Relaxed structures: Si4H

The hydrogen that caps both faces of a (111) film of Si was replaced by F, Cl or Br. The film has 10 atoms in its cell. They relaxed, at the in-plane lattice that an earlier step gave it.

A sheet of Si4H, relaxed in PBE (Quantum ESPRESSO):
10
Lattice="3.8663 0 0 -1.9332 3.3483 0 0 0 26.1997" pbc="T T F"
H 0 2.232 6.498
Si 0 2.232 8.004
Si 0 0 8.764
Si 0 0 11.128
Si 1.933 1.116 11.917
Si 1.933 1.116 14.283
Si 0 2.232 15.072
Si 0 2.232 17.436
Si 0 0 18.196
H 0 0 19.701

A sheet of Si4H, relaxed in PBEsol (SIESTA):
10
Lattice="3.8663 0 0 -1.9332 3.3483 0 0 0 26.1997" pbc="T T F"
H 0 2.232 6.483
Si 0 2.232 8.011
Si 0 0 8.772
Si 0 0 11.133
Si 1.933 1.116 11.918
Si 1.933 1.116 14.281
Si 0 2.232 15.067
Si 0 2.232 17.428
Si 0 0 18.188
H 0 0 19.717

A sheet of Si4H, with F for the outermost H, relaxed in PBE (Quantum ESPRESSO):
10
Lattice="3.8663 0 0 -1.9332 3.3483 0 0 0 26.483" pbc="T T F"
F 0 2.232 6.523
Si 0 2.232 8.148
Si 0 0 8.903
Si 0 0 11.272
Si 1.933 1.116 12.059
Si 1.933 1.116 14.424
Si 0 2.232 15.211
Si 0 2.232 17.58
Si 0 0 18.335
F 0 0 19.96

A sheet of Si4H, with F for the outermost H, relaxed in PBEsol (SIESTA):
10
Lattice="3.8663 0 0 -1.9332 3.3483 0 0 0 26.483" pbc="T T F"
F 0 2.232 6.526
Si 0 2.232 8.164
Si 0 0 8.91
Si 0 0 11.276
Si 1.933 1.116 12.061
Si 1.933 1.116 14.422
Si 0 2.232 15.207
Si 0 2.232 17.573
Si 0 0 18.319
F 0 0 19.957

A sheet of Si4H, with Cl for the outermost H, relaxed in PBE (Quantum ESPRESSO):
10
Lattice="3.8663 0 0 -1.9332 3.3483 0 0 0 27.383" pbc="T T F"
Cl 0 2.232 6.506
Si 0 2.232 8.582
Si 0 0 9.352
Si 0 0 11.721
Si 1.933 1.116 12.509
Si 1.933 1.116 14.874
Si 0 2.232 15.662
Si 0 2.232 18.031
Si 0 0 18.801
Cl 0 0 20.877

A sheet of Si4H, with Cl for the outermost H, relaxed in PBEsol (SIESTA):
10
Lattice="3.8663 0 0 -1.9332 3.3483 0 0 0 27.383" pbc="T T F"
Cl 0 2.232 6.508
Si 0 2.232 8.597
Si 0 0 9.358
Si 0 0 11.725
Si 1.933 1.116 12.51
Si 1.933 1.116 14.873
Si 0 2.232 15.658
Si 0 2.232 18.025
Si 0 0 18.786
Cl 0 0 20.875

A sheet of Si4H, with Br for the outermost H, relaxed in PBE (Quantum ESPRESSO):
10
Lattice="3.8663 0 0 -1.9332 3.3483 0 0 0 27.743" pbc="T T F"
Br 0 2.232 6.518
Si 0 2.232 8.762
Si 0 0 9.531
Si 0 0 11.9
Si 1.933 1.116 12.689
Si 1.933 1.116 15.054
Si 0 2.232 15.843
Si 0 2.232 18.212
Si 0 0 18.981
Br 0 0 21.225

A sheet of Si4H, with Br for the outermost H, relaxed in PBEsol (SIESTA):
10
Lattice="3.8663 0 0 -1.9332 3.3483 0 0 0 27.743" pbc="T T F"
Br 0 2.232 6.529
Si 0 2.232 8.777
Si 0 0 9.538
Si 0 0 11.904
Si 1.933 1.116 12.69
Si 1.933 1.116 15.053
Si 0 2.232 15.839
Si 0 2.232 18.205
Si 0 0 18.966
Br 0 0 21.214
